Relaxed structures: WMoS2Te2

In WMoS2Te2, one Te atom in 8 was replaced by P or Bi. All runs used one cell of 24 atoms, in which the atoms and the lattice relaxed.

P substituting for Te in WMoS2Te2 (P-6m2), 1 in 8, relaxed in rev-vdW-DF2 (VASP):
{"group": "P3m1", "cell": {"a": 6.577, "c": 13.365}, "sites": [["Mo", "1b", "1/3", "2/3", 0.9977], ["Mo", "3d", 0.3243, 0.1622, 0.9973], ["P", "1a", 0, 0, 0.878], ["S", "1b", "1/3", "2/3", 0.385], ["S", "1b", "1/3", "2/3", 0.6151], ["S", "3d", 0.3324, 0.1662, 0.6155], ["S", "3d", 0.3336, 0.1668, 0.385], ["Te", "1a", 0, 0, 0.1457], ["Te", "3d", 0.0004, 0.5002, 0.1416], ["Te", "3d", 0.5006, 0.0011, 0.8533], ["W", "1a", 0, 0, 0.4999], ["W", "3d", 0.5001, 0.0002, 0.5002]]}

Bi substituting for Te in WMoS2Te2 (P-6m2), 1 in 8, relaxed in rev-vdW-DF2 (VASP):
{"group": "P3m1", "cell": {"a": 6.627, "c": 13.462}, "sites": [["Bi", "1a", 0, 0, 0.8423], ["Mo", "1b", "1/3", "2/3", 0.0014], ["Mo", "3d", 0.3305, 0.1652, 0.0027], ["S", "1b", "1/3", "2/3", 0.3857], ["S", "1b", "1/3", "2/3", 0.6134], ["S", "3d", 0.3333, 0.1666, 0.3857], ["S", "3d", 0.3338, 0.1669, 0.6131], ["Te", "1a", 0, 0, 0.1445], ["Te", "3d", 0.5002, 0.0004, 0.8595], ["Te", "3d", 0.5004, 0.0009, 0.144], ["W", "1a", 0, 0, 0.4995], ["W", "3d", 0.0001, 0.5, 0.4994]]}
